Relaxed structures: In4AlP4Sb

In In4AlP4Sb, every Sb atom was replaced by As or Bi. Each began in the structure of In4AlP4Sb, and the atoms and the lattice relaxed within its symmetry.

In4AlP4As (Imm2), relaxed in r2SCAN:
{"group": "Imm2", "cell": {"a": 4.139, "b": 4.139, "c": 29.313}, "sites": [["Al", "2a", 0, 0, 0.5986], ["As", "2b", 0, 0.5, 0.7469], ["In", "2a", 0, 0, 0.0047], ["In", "2a", 0, 0, 0.1927], ["In", "2a", 0, 0, 0.403], ["In", "2a", 0, 0, 0.8011], ["P", "2b", 0, 0.5, 0.1412], ["P", "2b", 0, 0.5, 0.352], ["P", "2b", 0, 0.5, 0.5561], ["P", "2b", 0, 0.5, 0.9538]]}

In4AlP4As (Imm2), relaxed in PBEsol:
{"group": "Imm2", "cell": {"a": 4.125, "b": 4.125, "c": 29.152}, "sites": [["Al", "2a", 0, 0, 0.5985], ["As", "2b", 0, 0.5, 0.7469], ["In", "2a", 0, 0, 0.0046], ["In", "2a", 0, 0, 0.1926], ["In", "2a", 0, 0, 0.403], ["In", "2a", 0, 0, 0.8012], ["P", "2b", 0, 0.5, 0.1412], ["P", "2b", 0, 0.5, 0.3521], ["P", "2b", 0, 0.5, 0.5559], ["P", "2b", 0, 0.5, 0.9538]]}

In4AlP4Bi (Imm2), relaxed in PBEsol:
{"group": "Imm2", "cell": {"a": 4.201, "b": 4.203, "c": 29.884}, "sites": [["Al", "2b", 0, 0.5, 0.4059], ["Bi", "2a", 0, 0, 0.7532], ["In", "2b", 0, 0.5, 0.1901], ["In", "2b", 0, 0.5, 0.5924], ["In", "2b", 0, 0.5, 0.8162], ["In", "2b", 0, 0.5, 0.9953], ["P", "2a", 0, 0, 0.1414], ["P", "2a", 0, 0, 0.3654], ["P", "2a", 0, 0, 0.5439], ["P", "2a", 0, 0, 0.9463]]}

In4AlP4As (Imm2), held on the lattice of In4AlP4Sb, relaxed in r2SCAN:
{"group": "Imm2", "cell": {"a": 4.204, "b": 4.204, "c": 29.699}, "sites": [["Al", "2a", 0, 0, 0.5986], ["As", "2b", 0, 0.5, 0.7469], ["In", "2a", 0, 0, 0.0046], ["In", "2a", 0, 0, 0.1928], ["In", "2a", 0, 0, 0.4029], ["In", "2a", 0, 0, 0.8011], ["P", "2b", 0, 0.5, 0.1413], ["P", "2b", 0, 0.5, 0.352], ["P", "2b", 0, 0.5, 0.5559], ["P", "2b", 0, 0.5, 0.9538]]}

In4AlP4As (Imm2), held on the lattice of In4AlP4Sb, relaxed in PBEsol:
{"group": "Imm2", "cell": {"a": 4.189, "b": 4.189, "c": 29.503}, "sites": [["Al", "2b", 0, 0.5, 0.5985], ["As", "2a", 0, 0, 0.747], ["In", "2b", 0, 0.5, 0.0045], ["In", "2b", 0, 0.5, 0.1927], ["In", "2b", 0, 0.5, 0.403], ["In", "2b", 0, 0.5, 0.8013], ["P", "2a", 0, 0, 0.1413], ["P", "2a", 0, 0, 0.3521], ["P", "2a", 0, 0, 0.5558], ["P", "2a", 0, 0, 0.9538]]}
